Relaxed structures: Mg2SiO4

In Mg2SiO4, one Si atom in 4 was replaced by Se or Nb. All runs used one cell of 28 atoms, in which the atoms and the lattice relaxed.

Se substituting for Si in Mg2SiO4 (Imma), 1 in 4, relaxed in HSE06 (VASP):
28
Lattice="-5.6752 0 0 2.8376 6.0004 -4.0991 -2.8376 -6.004 -4.1037" pbc="T T T"
Mg -5.675 -0.028 -8.184
Si -2.838 1.451 -7.196
Mg -4.245 -1.662 -6.164
Mg -1.43 -1.662 -6.164
O -2.838 0.175 -6.16
O -5.675 -0.269 -6.05
O -2.838 -3.062 -5.879
Se 0 1.333 -5.301
Mg -2.838 3.081 -4.379
O -4.351 1.399 -4.174
O -1.324 1.399 -4.174
O -4.321 -1.484 -4.067
O -1.354 -1.484 -4.067
Mg -2.838 -0.071 -4.053
O -1.352 4.597 -4.114
O 1.352 4.597 -4.114
O -7.066 -4.527 -3.971
O -4.284 -4.527 -3.971
Mg -2.838 -2.967 -3.828
Si -5.675 -1.469 -3.144
O -2.838 2.917 -2.384
O -5.675 -3.004 -2.336
O -5.675 -0.18 -2.106
O -2.838 -2.49 -1.956
Mg -4.257 1.526 -2.008
Mg -1.418 1.526 -2.008
O -2.838 0.099 -1.927
Si -2.838 -1.265 -0.967

Se substituting for Si in Mg2SiO4 (Imma), 1 in 4, relaxed in PBEsol (VASP):
28
Lattice="-5.6922 0 0 2.8461 5.9885 -4.1021 -2.8461 -6.0047 -4.1251" pbc="T T T"
Mg -5.692 -0.044 -8.203
Si -2.846 1.432 -7.214
Mg -4.257 -1.666 -6.185
Mg -1.435 -1.666 -6.185
O -2.846 0.145 -6.175
O -5.692 -0.292 -6.108
O -2.846 -3.066 -5.899
Se 0 1.356 -5.322
Mg -2.846 3.057 -4.38
O -4.34 1.424 -4.169
O -1.352 1.424 -4.169
O -4.326 -1.482 -4.078
O -1.367 -1.482 -4.078
Mg -2.846 -0.061 -4.075
O -1.362 4.572 -4.123
O 1.362 4.572 -4.123
O -7.093 -4.529 -3.992
O -4.292 -4.529 -3.992
Mg -2.846 -2.97 -3.857
Si -5.692 -1.462 -3.154
O -2.846 2.907 -2.371
O -5.692 -3.005 -2.339
O -5.692 -0.165 -2.107
O -2.846 -2.535 -1.956
Mg -4.271 1.518 -2.013
Mg -1.421 1.518 -2.013
O -2.846 0.082 -1.945
Si -2.846 -1.277 -0.968

Se substituting for Si in Mg2SiO4 (Imma), 1 in 4, relaxed in r2SCAN (VASP):
28
Lattice="-5.6741 0 0 2.8371 5.9854 -4.093 -2.8371 -5.9943 -4.1054" pbc="T T T"
Si -2.837 1.44 -7.19
Mg -4.243 -1.66 -6.162
Mg -1.431 -1.66 -6.162
O -2.837 0.158 -6.155
O -5.674 -0.281 -6.071
O -2.837 -3.058 -5.881
Se 0 1.34 -5.298
Mg -2.837 3.063 -4.365
O -4.335 1.409 -4.157
O -1.339 1.409 -4.157
O -4.317 -1.48 -4.065
O -1.357 -1.48 -4.065
Mg -2.837 -0.067 -4.053
O -1.355 4.576 -4.112
O 1.355 4.576 -4.112
Mg -2.837 5.958 -4.074
O -7.067 -4.521 -3.973
O -4.281 -4.521 -3.973
Mg -2.837 -2.965 -3.84
Si -5.674 -1.464 -3.141
O -2.837 2.91 -2.366
O -5.674 -3 -2.329
O -5.674 -0.17 -2.103
O -2.837 -2.497 -1.964
Mg -4.257 1.52 -2.005
Mg -1.418 1.52 -2.005
O -2.837 0.093 -1.931
Si -2.837 -1.27 -0.967

Nb substituting for Si in Mg2SiO4 (Imma), 1 in 4, spin-polarized, relaxed in HSE06 (VASP):
28
Lattice="-5.7865 0 0 2.8932 5.8366 -4.083 -2.8932 -5.915 -4.1917" pbc="T T T"
O -5.786 -0.252 -6.313
Mg -4.337 -1.632 -6.244
Mg -1.45 -1.632 -6.244
O -2.893 0.086 -6.238
O -2.893 -3.022 -5.953
O 0 3.113 -5.976
Nb 0 1.278 -5.186
Mg -2.893 2.932 -4.314
O -1.368 4.403 -4.16
O 1.368 4.403 -4.16
O -7.179 -4.464 -4.077
O -4.394 -4.464 -4.077
O -4.414 -1.447 -4.091
O -1.372 -1.447 -4.091
Mg -2.893 -0.052 -4.089
O -4.241 1.434 -4.121
O -1.545 1.434 -4.121
Mg -2.893 -2.96 -3.926
Si -5.786 -4.483 -3.206
Si -5.786 -1.449 -3.184
O -5.786 -2.966 -2.395
O -2.893 2.898 -2.264
O -5.786 -0.165 -2.141
O -2.893 -0.04 -1.973
Mg -4.313 1.488 -2.034
Mg -1.474 1.488 -2.034
Si -2.893 -1.34 -0.977
Mg -5.786 -0.036 -0.035

Nb substituting for Si in Mg2SiO4 (Imma), 1 in 4, spin-polarized, relaxed in PBEsol (VASP):
28
Lattice="-5.8013 0 0 2.9006 5.8465 -4.0742 -2.9006 -5.9342 -4.1959" pbc="T T T"
O -5.801 -0.27 -6.298
Mg -4.344 -1.65 -6.237
Mg -1.457 -1.65 -6.237
O -2.901 0.062 -6.228
O -2.901 -3.043 -5.955
O 0 3.115 -5.958
Nb 0 1.267 -5.188
Mg -2.901 2.947 -4.323
O -7.202 -4.482 -4.085
O -4.401 -4.482 -4.085
O -4.414 -1.46 -4.095
O -1.387 -1.46 -4.095
Mg -2.901 -0.06 -4.094
O -4.247 1.439 -4.132
O -1.554 1.439 -4.132
O -1.379 4.416 -4.142
O 1.379 4.416 -4.142
Mg -2.901 -2.981 -3.913
Si -5.801 -4.502 -3.204
Si -5.801 -1.445 -3.189
O -5.801 -2.973 -2.389
O -2.901 2.899 -2.265
O -5.801 -0.155 -2.134
O -2.901 -0.033 -1.983
Mg -4.327 1.488 -2.036
Mg -1.475 1.488 -2.036
Si -2.901 -1.334 -0.969
Mg -5.801 -0.027 -0.03

Nb substituting for Si in Mg2SiO4 (Imma), 1 in 4, spin-polarized, relaxed in r2SCAN (VASP):
28
Lattice="-5.7846 0 0 2.8923 5.8365 -4.0681 -2.8923 -5.9201 -4.1839" pbc="T T T"
O -5.785 -0.273 -6.295
Mg -4.333 -1.642 -6.226
Mg -1.451 -1.642 -6.226
O -2.892 0.074 -6.217
O 0 3.121 -5.963
O -2.892 -3.03 -5.944
Nb 0 1.27 -5.18
Mg -2.892 2.936 -4.302
O -7.18 -4.469 -4.069
O -4.389 -4.469 -4.069
O -4.409 -1.451 -4.084
O -1.376 -1.451 -4.084
Mg -2.892 -0.056 -4.079
O -4.233 1.435 -4.11
O -1.551 1.435 -4.11
O -1.372 4.405 -4.142
O 1.372 4.405 -4.142
Mg -2.892 -2.965 -3.916
Si -5.785 -4.488 -3.196
Si -5.785 -1.447 -3.177
O -5.785 -2.967 -2.383
O -2.892 2.894 -2.251
O -5.785 -0.159 -2.133
O -2.892 -0.033 -1.97
Mg -4.313 1.486 -2.029
Mg -1.472 1.486 -2.029
Si -2.892 -1.336 -0.972
Mg -5.785 -0.034 -0.036
